Relaxed structures: NiAg2Cu2Al5

In NiAg2Cu2Al5, a fraction x of the Ag atoms was replaced by Ru. Every composition used one cell of 10 atoms with 2 of these sites, and the atoms and the lattice relaxed.

NiAgRuCu2Al5 (Cm), relaxed in PBEsol:
{"group": "Cm", "cell": {"a": 12.295, "b": 3.988, "c": 6.789, "beta": 121.15}, "sites": [["Ag", "2a", 0.1086, 0, 0.435], ["Al", "2a", 0.0083, 0.5, 0.5979], ["Al", "2a", 0.1208, 0.5, 0.1869], ["Al", "2a", 0.1701, 0, 0.866], ["Al", "2a", 0.362, 0.5, 0.1435], ["Al", "2a", 0.3623, 0, 0.7851], ["Cu", "2a", 0.2693, 0, 0.2786], ["Cu", "2a", 0.3612, 0.5, 0.5182], ["Ni", "2a", 0.2358, 0.5, 0.7309], ["Ru", "2a", 0.0014, 0, 0.9579]]}

NiAgRuCu2Al5 (Cm), relaxed in HSE06:
{"group": "Cm", "cell": {"a": 12.407, "b": 3.984, "c": 6.85, "beta": 120.98}, "sites": [["Ag", "2a", 0.1109, 0, 0.4321], ["Al", "2a", 0.0099, 0.5, 0.6172], ["Al", "2a", 0.1186, 0.5, 0.1729], ["Al", "2a", 0.1688, 0, 0.8636], ["Al", "2a", 0.3613, 0, 0.7949], ["Al", "2a", 0.3652, 0.5, 0.14], ["Cu", "2a", 0.2706, 0, 0.274], ["Cu", "2a", 0.3588, 0.5, 0.5158], ["Ni", "2a", 0.2348, 0.5, 0.7363], ["Ru", "2a", 0.001, 0, 0.9532]]}

NiRu2Cu2Al5 (Cm), relaxed in PBEsol:
{"group": "Cm", "cell": {"a": 11.808, "b": 4.003, "c": 6.956, "beta": 121.99}, "sites": [["Al", "2a", 0.0052, 0.5, 0.5065], ["Al", "2a", 0.1149, 0.5, 0.2245], ["Al", "2a", 0.1563, 0, 0.852], ["Al", "2a", 0.3582, 0.5, 0.1558], ["Al", "2a", 0.3668, 0, 0.759], ["Cu", "2a", 0.2609, 0, 0.2776], ["Cu", "2a", 0.3821, 0.5, 0.5399], ["Ni", "2a", 0.2452, 0.5, 0.7461], ["Ru", "2a", 0.0005, 0, 0.9856], ["Ru", "2a", 0.1099, 0, 0.4531]]}

NiRu2Cu2Al5 (Cm), relaxed in HSE06:
{"group": "Cm", "cell": {"a": 11.782, "b": 3.984, "c": 7.039, "beta": 121.51}, "sites": [["Al", "2a", 0.0066, 0.5, 0.5041], ["Al", "2a", 0.1096, 0.5, 0.2197], ["Al", "2a", 0.1541, 0, 0.8481], ["Al", "2a", 0.3642, 0.5, 0.1581], ["Al", "2a", 0.3666, 0, 0.7661], ["Cu", "2a", 0.2607, 0, 0.2729], ["Cu", "2a", 0.3797, 0.5, 0.5386], ["Ni", "2a", 0.245, 0.5, 0.752], ["Ru", "2a", 0.0012, 0, 0.9838], ["Ru", "2a", 0.1123, 0, 0.4567]]}
